Co2NiCu4 (P1)

This crystal was modelled from Pt3Cu4 (R3) by replacing 66.7% of the Pt by Co in an ordered pattern, then replacing Pt by Ni.

Method
r2SCAN: meta-GGA DFT (VASP), gave the structure
PBEsol: plane-wave DFT (VASP), relaxed for itself
MACE-MPA-0: machine-learned potential, relaxed for itself
BEEF-vdW: plane-wave DFT (VASP), at the r2SCAN geometry

Computing times, on virtual CPUs of a shared Intel Xeon server
Method | k-points | One run
r2SCAN (VASP) | 9×9×9 | not given
PBEsol (VASP) | 9×9×9 | not given
BEEF-vdW (VASP) | 9×9×9 | not given
MACE-MPA-0 | n/a | under 1 s on 1 CPU
PBEsol+DMFT (w2dynamics) | 8×8×8 | 10 min on 16 CPUs
One run is the wall time to compute the 7-atom cell from scratch, at fixed geometry with those k-points, plus any analysis of its bands, orbitals and charges, which differs between methods. DMFT's k-points and times are for primitive cells, which can have fewer atoms, and one run covers its bands and all the iterations of its loop.

r2SCAN tends to overstate a metal's moments. BEEF-vdW is a GGA with nonlocal correlation for dispersion forces, fitted with surface chemistry in mind. The density of states is a broadened average over interpolated bands, and can be 20% or more from the value at the Fermi level itself. The spins were started parallel, and another order may lie lower.

Structure
The crystal is triclinic, P1 (No. 1), with a = 4.296 Å, b = 4.378 Å, c = 4.388 Å, α = 98.8°, β = 101.5°, γ = 98.7°. Its sites are Cu (0.667, 0.664, 0.668), (0.383, 0.529, 0.094), (0.525, 0.094, 0.382), (0.095, 0.382, 0.522); Co (0.232, 0.960, 0.808), (0.809, 0.227, 0.956); Ni (0.957, 0.811, 0.239).

Properties
Property | Method and value
Formation energy (eV/atom) | r2SCAN gives 0.107, PBEsol gives 0.107, MACE-MPA-0 gives 0.109
Spin moment per atom (μB) | r2SCAN gives 0.58, PBEsol gives 0.50, BEEF-vdW gives 0.51
Volume per atom (Å³) | r2SCAN gives 11.22, PBEsol gives 10.92, MACE-MPA-0 gives 11.49
Bulk modulus (GPa) | MACE-MPA-0 gives 153
Density of states at E_F (states/eV per atom) | r2SCAN gives 0.60, PBEsol gives 0.90, BEEF-vdW gives 0.89

It has no band gap in r2SCAN. Dynamical mean-field theory (PBEsol+DMFT in w2dynamics; U = 7.3 eV and J = 0.88 eV on Co d; U = 8.5 eV and J = 0.93 eV on Ni d) describes the paramagnet at 600 K. Such results depend on U and J. The paramagnet is a metal whose quasiparticles are damped, so its mass enhancement is rough. It has a mass enhancement of 3.0 and unscreened d moments of up to 1.1 μB.

Stability
At 0 K, MACE-MPA-0 finds no imaginary vibration in a supercell of 56 atoms. In r2SCAN it is unstable against its elements.